Relaxed structures: ScSe

In ScSe, every Sc atom was replaced by Mn or Bi. Each began in the structure of ScSe, and the atoms and the lattice relaxed within its symmetry.

ScSe (Fm-3m), relaxed in TPSS (VASP):
{"group": "Fm-3m", "cell": {"a": 5.467}, "sites": [["Sc", "4a", 0, 0, 0], ["Se", "4b", 0, 0, 0.5]]}

MnSe (Fm-3m), spin-polarized, not the ground state, relaxed in TPSS (VASP):
{"group": "Fm-3m", "cell": {"a": 5.391}, "sites": [["Mn", "4a", 0, 0, 0], ["Se", "4b", 0, 0, 0.5]]}

MnSe (Fm-3m), spin-polarized, not the ground state, relaxed in HSE06 (our DFT code):
{"group": "Fm-3m", "cell": {"a": 5.49}, "sites": [["Mn", "4a", 0, 0, 0], ["Se", "4b", 0, 0, 0.5]]}

BiSe (Fm-3m), unstable to distortion according to a learned potential, relaxed in r2SCAN (our DFT code):
{"group": "Fm-3m", "cell": {"a": 6.126}, "sites": [["Bi", "4a", 0, 0, 0], ["Se", "4b", 0, 0, 0.5]]}

BiSe (Fm-3m), unstable to distortion according to a learned potential, relaxed in LDA (GPAW):
{"group": "Fm-3m", "cell": {"a": 6.009}, "sites": [["Bi", "4a", 0, 0, 0], ["Se", "4b", 0, 0, 0.5]]}

BiSe (Fm-3m), unstable to distortion according to a learned potential, relaxed in TPSS (VASP):
{"group": "Fm-3m", "cell": {"a": 6.14}, "sites": [["Bi", "4a", 0, 0, 0], ["Se", "4b", 0, 0, 0.5]]}

BiSe (Fm-3m), unstable to distortion according to a learned potential, relaxed in HSE06 (our DFT code):
{"group": "Fm-3m", "cell": {"a": 6.096}, "sites": [["Bi", "4a", 0, 0, 0], ["Se", "4b", 0, 0, 0.5]]}
